Relaxed structures: HfTiN2

Films of HfTiN2 were cut with (001) or (010) faces. Each has the bulk's composition, and bare surfaces. Indices refer to the conventional cell of the ordered crystal (Pmmn). On the cubic axes of the simpler crystal in which Ti and Hf aren't told apart, (001) is of the type {110} and (010) is of the type {100}. The in-plane lattice was held at the bulk's, and all atoms relaxed.

The (001) surface of HfTiN2 (Pmmn), 12.5 Å film, relaxed in PBE (VASP):
16
Lattice="3.125 0 0 0 4.4142 0 0 0 23.865" pbc="T T F"
Hf 0 0 6.615
N 0 2.207 6.656
N 1.563 0 8.043
Ti 1.563 2.207 7.996
Ti 0 0 9.568
N 0 2.207 9.579
N 1.563 0 11.136
Hf 1.563 2.207 11.1
N 0 2.207 12.729
Hf 0 0 12.765
N 1.563 0 14.286
Ti 1.563 2.207 14.297
N 0 2.207 15.822
Ti 0 0 15.869
N 1.563 0 17.209
Hf 1.563 2.207 17.25
